Relaxed structures: PtSi

The amount of Al in PtSi was varied, by putting it in place of one Si atom in cells of 32, 16 and 8 atoms. In each cell the atoms and the lattice relaxed.

Al substituting for Si in PtSi (Pnma), 6.25% Al, relaxed in PBEsol (VASP):
32
Lattice="-5.5616 0 -5.9259 5.5718 0 -5.9355 5.5667 -7.2254 -0.0048" pbc="T T T"
Pt 0.006 -0.899 -10.728
Pt 2.808 -4.517 -10.046
Si 6.589 -6.322 -9.422
Si 0.986 -2.707 -9.383
Si 4.578 -4.531 -8.385
Si -0.989 -0.888 -8.38
Pt 2.766 -6.322 -7.785
Pt 8.365 -6.322 -7.774
Pt 2.777 -2.732 -7.739
Pt 5.601 -6.322 -7.102
Pt -0.006 -2.717 -7.074
Pt 5.561 -2.702 -7.079
Si 1.814 -4.539 -6.413
Si 7.368 -4.515 -6.447
Si -3.753 -0.88 -6.408
Si 1.801 -0.904 -6.442
Al 3.775 -6.322 -5.396
Si 9.35 -6.322 -5.441
Si -1.785 -2.703 -5.43
Si 3.782 -2.716 -5.435
Pt 0.001 -4.52 -4.797
Pt 5.596 -4.496 -4.802
Pt 0.029 -0.923 -4.798
Pt 2.769 -4.447 -4.076
Pt -2.797 -0.972 -4.072
Pt 2.803 -0.902 -4.116
Si 6.546 -6.322 -3.496
Si 0.981 -2.712 -3.452
Si 4.578 -4.511 -2.489
Si -0.989 -0.908 -2.484
Pt 2.771 -2.687 -1.809
Pt 5.55 -6.322 -1.161

Al substituting for Si in PtSi (Pnma), 12.5% Al, relaxed in PBEsol (VASP):
16
Lattice="-5.5616 3.6057 0.009 5.5616 3.6057 -0.009 0.0095 3.6057 -5.9542" pbc="T T T"
Si -1.764 4.507 -5.467
Al -1.791 8.113 -5.405
Pt 0.019 6.284 -4.82
Pt 0.019 9.941 -4.82
Pt -2.786 6.228 -4.096
Pt 2.775 6.392 -4.105
Si 1.035 4.507 -3.49
Si 0.947 8.113 -3.485
Si -0.993 2.732 -2.481
Si -0.993 6.282 -2.481
Pt 2.792 4.507 -1.851
Pt -2.807 4.507 -1.81
Pt -0.019 0.901 -1.171
Pt 0.029 4.507 -1.17
Si 1.807 2.707 -0.491
Si 1.807 6.307 -0.491

Al substituting for Si in PtSi (Pnma), 25% Al, relaxed in PBEsol (VASP):
8
Lattice="0 -3.6104 0 -5.5376 0 0.0131 0.0138 0 -5.9895" pbc="T T T"
Al -1.767 -2.708 -5.462
Pt -5.512 -0.903 -4.836
Pt -2.793 -0.903 -4.092
Si -4.544 -2.708 -3.506
Si -0.997 -0.903 -2.5
Pt -2.772 -2.708 -1.832
Pt -5.52 -2.708 -1.197
Si -3.727 -0.903 -0.469
